Computed properties of CoNiGeSi (Pmn21)

The starting structure is that of NiSi (Pnma), with half of the Si replaced by Ge and half of the Ni replaced by Co in one ordered arrangement.

GPAW relaxed the cell in PBEsol, with GPAW's PBE PAW data sets, plane waves to 650 eV, Gaussian smearing of 0.1 eV. A copy was also relaxed with the machine-learned potential PET-OMat-S.

Computing times, on virtual CPUs of a shared server
Method | k-points | One run
PBEsol (GPAW) | 11×7×6 | 2.3 min on 4 CPUs
PET-OMat-S | n/a | under 1 s on 1 CPU
One run is the wall time to compute the 8-atom cell from scratch, at fixed geometry with those k-points, plus any analysis of its bands, orbitals and charges, which differs between methods.

The density of states is a broadened average over interpolated bands, and can be 20% or more from the value at the Fermi level itself. The properties listed below are for a state with no moment on Co or Ni.

The crystal is orthorhombic (Pmn21). Its primitive cell in fractional coordinates:
a, b, c = 3.226, 5.258, 5.797 Å; α, β, γ = 90°, 90°, 90°
Si 0 0.9407 0.4235
Si 0.5 0.0593 0.9235
Co 0.5 0.2354 0.3076
Co 0 0.7646 0.8076
Ni 0 0.2474 0.6925
Ni 0.5 0.7526 0.1925
Ge 0.5 0.5641 0.5764
Ge 0 0.4359 0.0764

At 0 K, PET-OMat-S finds no imaginary vibration in a supercell of 32 atoms.

Property | PBEsol | PET-OMat-S
Formation energy (eV/atom) | −0.470 | −0.369
Volume per atom (Å³) | 12.29 | 12.69
Bulk modulus (GPa) | n/a | 161
Density of states at E_F (states/eV per atom) | 0.34 | n/a

It has no band gap in PBEsol, and the states at the Fermi level are mainly Co d and Ni d.